Tetragonal Sr4Zn from first principles

The starting structure is a calculated one from the Alexandria database (agm005544284).

Method
The geometry is from r2SCAN (our DFT code, 500 eV cutoff) under symmetry constraints. Values from the hybrid HSE06 (our DFT code), PBEsol (our DFT code) and the machine-learned potential PET-OMAD-S follow a separate relaxation.

Computing times, on virtual CPUs of a shared AMD EPYC server
Method | k-points | One run
r2SCAN (our DFT code) | 9×9×9 | 48 s on 1 CPU
r2SCAN (VASP) | 9×9×9 | not given
PBEsol (our DFT code) | 9×9×9 | 41 s on 1 CPU
r2SCAN (our DFT code, second run) | 9×9×9 | 58 s on 1 CPU
HSE06 (our DFT code) | 7×7×7 | 26 s on 8 CPUs
PET-OMAD-S | n/a | under 1 s on 1 CPU
One run is the wall time to compute the 5-atom cell from scratch, at fixed geometry with those k-points, plus any analysis of its bands, orbitals and charges, which differs between methods.

HSE06 tends to make a metal's bands too wide and its moments too large, so a GGA is often nearer to measurement. The density of states is a broadened average over interpolated bands, and can be 20% or more from the value at the Fermi level itself.

Structure
data_Sr4Zn
_symmetry_space_group_name_H-M 'I4/mmm'
_symmetry_Int_Tables_number 139
_cell_length_a 4.044
_cell_length_b 4.044
_cell_length_c 27.304
_cell_angle_alpha 90
_cell_angle_beta 90
_cell_angle_gamma 90
loop_
_atom_site_label
_atom_site_fract_x
_atom_site_fract_y
_atom_site_fract_z
Zn1 0 0 0
Sr1 0 0 0.1897
Sr2 0 0 0.4325

Properties
Property | Method and value
Formation energy (eV/atom) | r2SCAN gives −0.066, HSE06 gives −0.041, PBEsol gives −0.055, PET-OMAD-S gives −0.053
Volume per atom (Å³) | r2SCAN gives 44.65, HSE06 gives 45.92, PBEsol gives 41.82, PET-OMAD-S gives 41.82
Bulk modulus (GPa) | HSE06 gives 15, PBEsol gives 17, PET-OMAD-S gives 15
Density of states at E_F (states/eV per atom) | r2SCAN gives 0.97, HSE06 gives 1.00, PBEsol gives 0.95
Shear modulus (GPa) | HSE06 gives 10, PBEsol gives 11, PET-OMAD-S gives 11
Debye temperature from elasticity (K) | HSE06 gives 168, PBEsol gives 176, PET-OMAD-S gives 171
Highest phonon at Γ (cm⁻¹) | HSE06 gives 108, PBEsol gives 113, PET-OMAD-S gives 113

It has no band gap in r2SCAN, and the states at the Fermi level are mainly Sr d and Sr p. It has none in HSE06 either. Local-orbital LDA in the program SIESTA disagrees on the volume per atom, giving 36.60 Å³.

Stability
At 0 K, PBEsol finds no imaginary vibration at the zone centre.